Relaxed structures: Ta4AlC3

The amount of Ti in Ta4AlC3 was varied, by putting it in place of one Ta atom (6-fold site) in cells of 48 and 16 atoms. In each cell the atoms and the lattice relaxed.

Ta4AlC3 (P63/mmc), relaxed in r2SCAN:
{"group": "P6_3/mmc", "cell": {"a": 3.124, "c": 24.188}, "sites": [["Al", "2c", "1/3", "2/3", 0.25], ["C", "2a", 0, 0, 0], ["C", "4f", "1/3", "2/3", 0.6079], ["Ta", "4e", 0, 0, 0.1573], ["Ta", "4f", "1/3", "2/3", 0.0552]]}

Ta4AlC3 (P63/mmc), relaxed in PBEsol:
{"group": "P6_3/mmc", "cell": {"a": 3.11, "c": 24.086}, "sites": [["Al", "2c", "1/3", "2/3", 0.25], ["C", "2a", 0, 0, 0], ["C", "4f", "1/3", "2/3", 0.6079], ["Ta", "4e", 0, 0, 0.1572], ["Ta", "4f", "1/3", "2/3", 0.0551]]}

Ta4AlC3 (P63/mmc), relaxed in r2SCAN+SOC:
{"group": "P6_3/mmc", "cell": {"a": 3.123, "c": 24.177}, "sites": [["Al", "2c", "1/3", "2/3", 0.25], ["C", "2a", 0, 0, 0], ["C", "4f", "1/3", "2/3", 0.6079], ["Ta", "4e", 0, 0, 0.1574], ["Ta", "4f", "1/3", "2/3", 0.0552]]}

Ta4AlC3 (P63/mmc), relaxed in HISS:
{"group": "P6_3/mmc", "cell": {"a": 3.109, "c": 24.061}, "sites": [["Al", "2c", "1/3", "2/3", 0.25], ["C", "2a", 0, 0, 0], ["C", "4f", "1/3", "2/3", 0.6075], ["Ta", "4e", 0, 0, 0.1569], ["Ta", "4f", "1/3", "2/3", 0.0552]]}

Ta4AlC3 (P63/mmc), relaxed in HSE06:
{"group": "P6_3/mmc", "cell": {"a": 3.119, "c": 24.113}, "sites": [["Al", "2c", "1/3", "2/3", 0.25], ["C", "2a", 0, 0, 0], ["C", "4f", "1/3", "2/3", 0.6077], ["Ta", "4e", 0, 0, 0.1571], ["Ta", "4f", "1/3", "2/3", 0.0553]]}

Ti substituting for Ta (6-fold site) in Ta4AlC3 (P63/mmc), 4.17% Ti, relaxed in r2SCAN:
{"group": "P31m", "cell": {"a": 5.399, "c": 24.18}, "sites": [["Al", "1a", 0, 0, 0.7504], ["Al", "2b", "1/3", "2/3", 0.7505], ["Al", "3c", 0, 0.3333, 0.2498], ["C", "1a", 0, 0, 0.1075], ["C", "1a", 0, 0, 0.3921], ["C", "2b", "1/3", "2/3", 0.1072], ["C", "2b", "1/3", "2/3", 0.3921], ["C", "3c", 0, 0.3304, 0.8929], ["C", "3c", 0, 0.3334, 0.6082], ["C", "3c", 0, 0.6667, 0.5001], ["C", "3c", 0, 0.6684, 0.9996], ["Ta", "1a", 0, 0, 0.5554], ["Ta", "2b", "1/3", "2/3", 0.5554], ["Ta", "2b", "1/3", "2/3", 0.945], ["Ta", "3c", 0, 0.3319, 0.0543], ["Ta", "3c", 0, 0.3333, 0.4448], ["Ta", "3c", 0, 0.6666, 0.1572], ["Ta", "3c", 0, 0.6667, 0.6578], ["Ta", "3c", 0, 0.6667, 0.3425], ["Ta", "3c", 0, 0.6683, 0.8426], ["Ti", "1a", 0, 0, 0.9451]]}

Ti substituting for Ta (6-fold site) in Ta4AlC3 (P63/mmc), 4.17% Ti, relaxed in PBEsol:
{"group": "P31m", "cell": {"a": 5.376, "c": 24.067}, "sites": [["Al", "1a", 0, 0, 0.7505], ["Al", "2b", "1/3", "2/3", 0.7505], ["Al", "3c", 0, 0.3333, 0.2497], ["C", "1a", 0, 0, 0.1074], ["C", "1a", 0, 0, 0.392], ["C", "2b", "1/3", "2/3", 0.1073], ["C", "2b", "1/3", "2/3", 0.392], ["C", "3c", 0, 0.33, 0.8929], ["C", "3c", 0, 0.3334, 0.6083], ["C", "3c", 0, 0.6667, 0.5001], ["C", "3c", 0, 0.6689, 0.9995], ["Ta", "1a", 0, 0, 0.5554], ["Ta", "2b", "1/3", "2/3", 0.5553], ["Ta", "2b", "1/3", "2/3", 0.9451], ["Ta", "3c", 0, 0.3322, 0.0541], ["Ta", "3c", 0, 0.3333, 0.4449], ["Ta", "3c", 0, 0.6666, 0.157], ["Ta", "3c", 0, 0.6667, 0.6576], ["Ta", "3c", 0, 0.6667, 0.3426], ["Ta", "3c", 0, 0.6679, 0.8429], ["Ti", "1a", 0, 0, 0.9451]]}

Ti substituting for Ta (6-fold site) in Ta4AlC3 (P63/mmc), 4.17% Ti, relaxed in HSE06:
{"group": "P31m", "cell": {"a": 5.388, "c": 24.131}, "sites": [["Al", "1a", 0, 0, 0.7505], ["Al", "2b", "1/3", "2/3", 0.7505], ["Al", "3c", 0, 0.3333, 0.2498], ["C", "1a", 0, 0, 0.1072], ["C", "1a", 0, 0, 0.3923], ["C", "2b", "1/3", "2/3", 0.107], ["C", "2b", "1/3", "2/3", 0.3923], ["C", "3c", 0, 0.3296, 0.8932], ["C", "3c", 0, 0.3334, 0.608], ["C", "3c", 0, 0.6667, 0.5002], ["C", "3c", 0, 0.6691, 0.9995], ["Ta", "1a", 0, 0, 0.5555], ["Ta", "2b", "1/3", "2/3", 0.5554], ["Ta", "2b", "1/3", "2/3", 0.945], ["Ta", "3c", 0, 0.3321, 0.0542], ["Ta", "3c", 0, 0.3333, 0.4448], ["Ta", "3c", 0, 0.6666, 0.1569], ["Ta", "3c", 0, 0.6667, 0.6574], ["Ta", "3c", 0, 0.6667, 0.3429], ["Ta", "3c", 0, 0.6681, 0.8429], ["Ti", "1a", 0, 0, 0.9452]]}

Ti substituting for Ta (6-fold site) in Ta4AlC3 (P63/mmc), 12.5% Ti, relaxed in r2SCAN:
16
Lattice="3.1082 0 0 -1.5541 2.6918 0 0 0 24.129" pbc="T T T"
C 0 0 0.031
Ti 0 1.795 1.318
C 1.554 0.897 2.563
Ta 0 0 3.783
Al 0 1.795 5.991
Ta 0 0 8.234
C 1.554 0.897 9.437
Ta 0 1.795 10.713
C 0 0 12.054
Ta 1.554 0.897 13.394
C 0 1.795 14.671
Ta 0 0 15.873
Al 1.554 0.897 18.118
Ta 0 0 20.34
C 0 1.795 21.574
Ta 1.554 0.897 22.873

Ti substituting for Ta (6-fold site) in Ta4AlC3 (P63/mmc), 12.5% Ti, relaxed in PBEsol:
16
Lattice="3.0936 0 0 -1.5468 2.6791 0 0 0 24.0199" pbc="T T T"
C 0 0 0.04
Ti 0 1.786 1.309
C 1.547 0.893 2.544
Ta 0 0 3.756
Al 0 1.786 5.959
Ta 0 0 8.198
C 1.547 0.893 9.39
Ta 0 1.786 10.666
C 0 0 11.999
Ta 1.547 0.893 13.331
C 0 1.786 14.607
Ta 0 0 15.799
Al 1.547 0.893 18.04
Ta 0 0 20.256
C 0 1.786 21.479
Ta 1.547 0.893 22.776

Ti substituting for Ta (6-fold site) in Ta4AlC3 (P63/mmc), 12.5% Ti, relaxed in r2SCAN+SOC:
16
Lattice="3.1067 0 0 -1.5534 2.6905 0 0 0 24.1235" pbc="T T T"
C 0 0 0.031
Ti 0 1.794 1.318
C 1.553 0.897 2.563
Ta 0 0 3.783
Al 0 1.794 5.989
Ta 0 0 8.232
C 1.553 0.897 9.436
Ta 0 1.794 10.71
C 0 0 12.051
Ta 1.553 0.897 13.392
C 0 1.794 14.667
Ta 0 0 15.869
Al 1.553 0.897 18.115
Ta 0 0 20.335
C 0 1.794 21.569
Ta 1.553 0.897 22.867

Ti substituting for Ta (6-fold site) in Ta4AlC3 (P63/mmc), 12.5% Ti, relaxed in HISS:
16
Lattice="3.0905 0 0 -1.5452 2.6764 0 0 0 24.0033" pbc="T T T"
C 0 0 0.038
Ti 0 1.784 1.31
C 1.545 0.892 2.53
Ta 0 0 3.756
Al 0 1.784 5.957
Ta 0 0 8.2
C 1.545 0.892 9.397
Ta 0 1.784 10.657
C 0 0 11.991
Ta 1.545 0.892 13.324
C 0 1.784 14.584
Ta 0 0 15.782
Al 1.545 0.892 18.026
Ta 0 0 20.244
C 0 1.784 21.473
Ta 1.545 0.892 22.755

Ti substituting for Ta (6-fold site) in Ta4AlC3 (P63/mmc), 12.5% Ti, relaxed in HSE06:
16
Lattice="3.1007 0 0 -1.5503 2.6853 0 0 0 24.0625" pbc="T T T"
C 0 0 0.038
Ti 0 1.79 1.314
C 1.55 0.895 2.542
Ta 0 0 3.767
Al 0 1.79 5.972
Ta 0 0 8.219
C 1.55 0.895 9.415
Ta 0 1.79 10.682
C 0 0 12.022
Ta 1.55 0.895 13.358
C 0 1.79 14.626
Ta 0 0 15.824
Al 1.55 0.895 18.069
Ta 0 0 20.29
C 0 1.79 21.52
Ta 1.55 0.895 22.81
